Relaxed structures: IrCoGeSi

Films of IrCoGeSi with (001) faces were cut to different thicknesses. Each has the bulk's composition, and bare surfaces. Indices refer to the conventional cell of the ordered crystal (P21). The in-plane lattice was held at the bulk's, and all atoms relaxed.

The (001) surface of IrCoGeSi (P21), 4.7 Å film, relaxed in r2SCAN:
8
Lattice="4.5916 0 0 0 4.7239 0 0 0 16.4048" pbc="T T F"
Si 4.022 3.177 6.836
Ir 1.747 3.95 6.794
Ge 1.818 1.577 7.166
Co 4.124 0.744 7.524
Co 0.311 3.106 8.88
Ge 2.617 3.939 9.239
Si 0.413 0.815 9.569
Ir 2.687 1.588 9.611

The (001) surface of IrCoGeSi (P21), 4.7 Å film, relaxed in PBEsol:
8
Lattice="4.5925 0 0 0 4.7047 0 0 0 16.4048" pbc="T T F"
Si 4.022 3.163 6.833
Ir 1.744 3.938 6.799
Ge 1.816 1.573 7.182
Co 4.125 0.735 7.517
Co 0.311 3.088 8.887
Ge 2.62 3.925 9.223
Si 0.413 0.811 9.572
Ir 2.692 1.585 9.605

The (001) surface of IrCoGeSi (P21), 9.4 Å film, relaxed in r2SCAN:
16
Lattice="4.5916 0 0 0 4.7239 0 0 0 21.106" pbc="T T F"
Si 4.026 3.18 6.732
Ir 1.715 3.974 6.712
Ge 1.759 1.6 7.078
Co 4.03 0.762 7.589
Co 0.347 2.974 8.852
Ge 2.72 3.949 8.928
Si 0.373 0.765 9.64
Ir 2.79 1.692 9.933
Ir 1.567 4.054 11.173
Si 3.983 3.127 11.466
Ge 1.636 1.587 12.178
Co 4.009 0.612 12.254
Co 0.326 3.124 13.517
Ge 2.598 3.962 14.028
Si 0.331 0.818 14.374
Ir 2.642 1.612 14.394

The (001) surface of IrCoGeSi (P21), 9.4 Å film, relaxed in PBEsol:
16
Lattice="4.5925 0 0 0 4.7047 0 0 0 21.106" pbc="T T F"
Ir 1.717 3.954 6.725
Si 4.033 3.166 6.758
Ge 1.77 1.588 7.188
Co 4.05 0.761 7.602
Co 0.344 2.986 8.909
Ge 2.712 3.944 8.94
Si 0.351 0.749 9.687
Ir 2.747 1.671 9.903
Ir 1.611 4.023 11.203
Si 4.006 3.101 11.419
Co 4.013 0.634 12.197
Ge 1.645 1.592 12.166
Co 0.307 3.113 13.504
Ge 2.588 3.94 13.918
Si 0.325 0.813 14.348
Ir 2.64 1.601 14.381

The (001) surface of IrCoGeSi (P21), 14.1 Å film, relaxed in r2SCAN:
24
Lattice="4.5916 0 0 0 4.7239 0 0 0 25.8072" pbc="T T F"
Si 4.042 3.173 6.715
Ir 1.732 3.967 6.683
Ge 1.775 1.595 7.039
Co 4.049 0.761 7.55
Co 0.36 3.013 8.84
Ge 2.732 3.957 8.902
Si 0.404 0.783 9.592
Ir 2.813 1.696 9.912
Ir 1.596 4.074 11.16
Si 4.046 3.118 11.385
Ge 1.682 1.584 12.188
Co 3.949 0.622 12.309
Co 0.329 2.984 13.498
Ge 2.596 3.946 13.619
Si 0.232 0.756 14.422
Ir 2.682 1.712 14.647
Ir 1.465 4.058 15.896
Si 3.874 3.145 16.215
Ge 1.546 1.595 16.905
Co 3.919 0.651 16.967
Co 0.229 3.123 18.257
Ge 2.503 3.957 18.768
Si 0.236 0.811 19.092
Ir 2.546 1.605 19.124

The (001) surface of IrCoGeSi (P21), 14.1 Å film, relaxed in PBEsol:
24
Lattice="4.5925 0 0 0 4.7047 0 0 0 25.8072" pbc="T T F"
Ir 1.725 3.951 6.722
Si 4.037 3.167 6.757
Ge 1.773 1.585 7.191
Co 4.053 0.761 7.592
Co 0.35 3.012 8.91
Ge 2.718 3.95 8.939
Si 0.366 0.765 9.669
Ir 2.754 1.675 9.91
Ir 1.615 4.029 11.207
Si 4.048 3.083 11.386
Ge 1.669 1.588 12.203
Co 3.983 0.661 12.256
Co 0.296 3.013 13.551
Ge 2.61 3.941 13.604
Si 0.23 0.731 14.422
Ir 2.664 1.677 14.6
Ir 1.525 4.028 15.897
Si 3.913 3.117 16.139
Co 3.929 0.66 16.897
Ge 1.561 1.598 16.868
Co 0.226 3.113 18.215
Ge 2.506 3.938 18.617
Si 0.242 0.815 19.051
Ir 2.554 1.598 19.085
